Computed properties of TaSnC2 (P3m1)

TaSnC2 was derived from SiC (P63mc) by replacing Si by Ta, then making a 2 + 2 superlattice of Ta and Sn (0001) planes.

Method
PBEsol: plane-wave DFT (VASP), gave the structure
SevenNet-0: machine-learned potential, relaxed for itself

Computing times, on virtual CPUs of a shared server
Method | k-points | One run
PBEsol (VASP) | 12×12×3 | not given
SCAN (GPAW) | 12×12×3 | 3.9 min on 4 CPUs
SevenNet-0 | n/a | under 1 s on 1 CPU
One run is the wall time to compute the 8-atom cell from scratch, at fixed geometry with those k-points, plus any analysis of its bands, orbitals and charges, which differs between methods.

The density of states is a broadened average over interpolated bands, and can be 20% or more from the value at the Fermi level itself. The formation energy's elemental references include diamond-cubic C.

Structure
data_TaSnC2
_symmetry_space_group_name_H-M 'P3m1'
_symmetry_Int_Tables_number 156
_cell_length_a 3.466
_cell_length_b 3.466
_cell_length_c 11.417
_cell_angle_alpha 90
_cell_angle_beta 90
_cell_angle_gamma 120
loop_
_atom_site_label
_atom_site_fract_x
_atom_site_fract_y
_atom_site_fract_z
C1 0.3333 0.6667 0.7415
C2 0.6667 0.3333 0.2621
C3 0 0 0.4972
C4 0 0 0.0003
Sn1 0.3333 0.6667 0.9335
Ta1 0.6667 0.3333 0.446
Ta2 0 0 0.6788
Sn2 0 0 0.1927

Properties
Property | Method and value
Formation energy (eV/atom) | PBEsol gives 0.459, SevenNet-0 gives 0.355
Volume per atom (Å³) | PBEsol gives 14.85, SevenNet-0 gives 15.25
Bulk modulus (GPa) | SevenNet-0 gives 160
Density of states within 0.4 eV of E_F (states/eV per atom) | PBEsol gives 0.24

It has no band gap in PBEsol, and the states at the Fermi level are mainly Ta d.

Stability
At 0 K, SevenNet-0 finds no imaginary vibration in a supercell of 32 atoms. In PBEsol it is unstable against its elements.